Computed properties of Pb3GeS4 (Pmn21)

This crystal was modelled from Pb3SnS4 (Pmn21) by replacing Sn by Ge.

Method
The geometry is from HSE06 (VASP, 500 eV cutoff) under symmetry constraints. Values from r2SCAN (VASP) and the machine-learned potential PET-MAD-S 1.6 follow a separate relaxation.

Computing times, on virtual CPUs of a shared Intel Xeon server
Method | k-points | One run
HSE06 (VASP) | 1×2×2 | 6 min on 6 CPUs
r2SCAN (VASP) | 2×5×5 | 4.7 min on 16 CPUs
PET-MAD-S 1.6 | n/a | under 1 s on 1 CPU
One run is the wall time to compute the 16-atom cell from scratch, at fixed geometry with those k-points, plus any analysis of its bands, orbitals and charges, which differs between methods. Semilocal runs correct the energies, forces and stresses of HSE06 (VASP) for a coarse k-mesh, and a single run's time leaves them out.

A machine-learned potential finds that this structure, once disturbed, distorts and gains at least 5 meV per atom. Spin-orbit coupling is left out of the properties listed below, though the crystal holds Pb. The formation energy's elemental references include the S8 molecule. The HSE06 k-mesh is coarse, which can put its gap about 0.1 eV off.

Structure
data_Pb3GeS4
_symmetry_space_group_name_H-M 'Pmn21'
_symmetry_Int_Tables_number 31
_cell_length_a 11.723
_cell_length_b 6.029
_cell_length_c 5.944
_cell_angle_alpha 90
_cell_angle_beta 90
_cell_angle_gamma 90
loop_
_atom_site_label
_atom_site_fract_x
_atom_site_fract_y
_atom_site_fract_z
S1 0 0.1792 0.4858
S2 0 0.7801 0.9309
S3 0.2539 0.2259 0.0055
Ge1 0 0.7878 0.5272
Pb1 0 0.24 0.005
Pb2 0.2506 0.237 0.4941

Properties
Band gap (eV): HSE06 gives 1.67, r2SCAN gives 1.14
Formation energy (eV/atom): HSE06 gives −0.447, r2SCAN gives −0.549, PET-MAD-S 1.6 gives −0.580
Volume per atom (Å³): HSE06 gives 26.26, r2SCAN gives 25.91, PET-MAD-S 1.6 gives 26.03
Harmonic-mean electron mass (m_e): r2SCAN gives 0.275

PBEsol in the program VASP disagrees on the band gap, giving 0.66 eV.

Stability
At 0 K, PET-MAD-S 1.6 finds it unstable, with imaginary vibration at the zone centre (down to 115i cm⁻¹).